Crystal record: W2Mo2Se7Te (Cm)

The starting structure is that of WSe2 (P6_3/mmc), with 1/8 of the Se replaced by Te and 1/2 of the W replaced by Mo in one ordered arrangement.

We optimised the atoms and lattice with plane-wave r2SCAN+rVV10 in our DFT code, keeping the symmetry. We then ran the hybrid HSE06@PBE (GPAW) and LDA (VASP) on the result. For comparison we relaxed it with rVV10 (our DFT code).

Computing times, on virtual CPUs of a shared Intel Xeon (Granite Rapids) server
Method | k-points | One run
r2SCAN+rVV10 (our DFT code) | 7×5×7 | 2.1 min on 8 CPUs
r2SCAN+rVV10 (VASP) | 7×5×7 | not given
rVV10 (our DFT code) | 7×5×7 | 2.7 min on 6 CPUs
LDA (VASP) | 7×5×7 | not given
HSE06@PBE (GPAW) | 4×3×4 | not given
One run is the wall time to compute the 12-atom cell from scratch, at fixed geometry with those k-points, plus any analysis of its bands, orbitals and charges, which differs between methods.

Spin-orbit coupling is left out of the properties listed below, though the crystal holds Te and W.

The crystal is monoclinic (Cm). Its primitive cell in fractional coordinates:
a, b, c = 3.333, 5.766, 13.719 Å; α, β, γ = 102.08°, 96.98°, 90°
Se 0.5647 0.2309 0.1294
Se 0.3091 0.6409 0.6182
Se 0.6888 0.3556 0.3776
Se 0.4341 0.7669 0.8682
Se 0.0647 0.7334 0.1295
Se 0.8107 0.1445 0.6214
Se 0.1888 0.8557 0.3776
Mo 0.1266 0.4594 0.2532
Mo 0.8719 0.5431 0.7437
Te 0.9423 0.2758 0.8845
W 0.6269 0.9615 0.2537
W 0.3715 0.0321 0.743

Property | r2SCAN+rVV10 | HSE06@PBE | rVV10 | LDA
Band gap (eV) | 1.00 | 1.32 | 0.81 | 0.85
Formation energy (eV/atom) | −0.615 | n/a | −0.463 | n/a
Volume per atom (Å³) | 21.32 | n/a | 22.05 | n/a
Harmonic-mean hole mass (m_e) | 0.98 | n/a | 1.05 | n/a

In r2SCAN+rVV10 the gap is indirect; the valence edge is mainly Mo d, Se p and W d; the conduction edge is mainly Mo d and W d. The tight-binding model GFN1-xTB disagrees on the volume per atom, giving 19.31 Å³.